Crystal record: InB2Al4N7 (R3m)

This crystal was derived from InGa2Al4N7 (R3m; itself made from AlN by substitution) by replacing Ga by B.

Structure relaxed by r2SCAN in the program VASP. Also run on that structure: the hybrid HSE06 (VASP). Relaxed separately: PBEsol (VASP) and the machine-learned potential PET-MAD-S 1.6.

Computing times, on virtual CPUs of a shared Intel Xeon server
Method | k-points | One run
r2SCAN (VASP) | 9×9×9 | 5.3 min on 2 CPUs
PBEsol (VASP) | 9×9×9 | 3.4 min on 2 CPUs
rSCAN (VASP) | 9×9×9 | 9.9 min on 2 CPUs
r2SCAN-L (VASP) | 9×9×9 | 3.1 min on 2 CPUs
HSE06 (VASP) | 5×5×5 | 16 min on 16 CPUs
PET-MAD-S 1.6 | n/a | under 1 s on 1 CPU
One run is the wall time to compute the 14-atom cell from scratch, at fixed geometry with those k-points, plus any analysis of its bands, orbitals and charges, which differs between methods.

A machine-learned potential finds that this structure, once disturbed, distorts and gains at least 195 meV per atom.

The crystal is trigonal (R3m). Its primitive cell in extended XYZ format, in Å:
14
Lattice="-3.0188 0 0 1.5094 -2.6144 0 1.5094 0.8715 17.41" pbc="T T T"
N 0 0 17.123
N 1.509 -0.871 14.571
N 0 -1.743 12.026
N 0 0 9.508
N -1.509 -0.871 6.287
N 0 -1.743 3.794
N 0 0 1.744
Al 0 0 15.251
Al 1.509 -0.871 12.711
Al 0 -1.743 10.164
Al -1.509 -0.871 4.458
B 0 0 0.232
B 0 -1.743 2.284
In 0 0 7.365

Al has 4 N at 1.83 to 1.87 Å; In has 4 N at 2.05 to 2.14 Å; B has 4 N at 1.51 to 1.82 Å.

Property | r2SCAN | HSE06 | PBEsol | PET-MAD-S 1.6
Band gap (eV) | 1.42 | 2.23 | 1.01 | n/a
Formation energy (eV/atom) | −0.994 | n/a | −0.900 | −0.977
Volume per atom (Å³) | 9.81 | n/a | 9.81 | 9.81
Harmonic-mean electron mass (m_e) | 0.633 | n/a | 0.539 | n/a
Harmonic-mean hole mass (m_e) | 0.76 | n/a | 0.72 | n/a

In r2SCAN the gap is direct; the valence edge is mainly N p; the conduction edge is mainly N p and N s.

At 0 K, PET-MAD-S 1.6 finds it unstable against strain.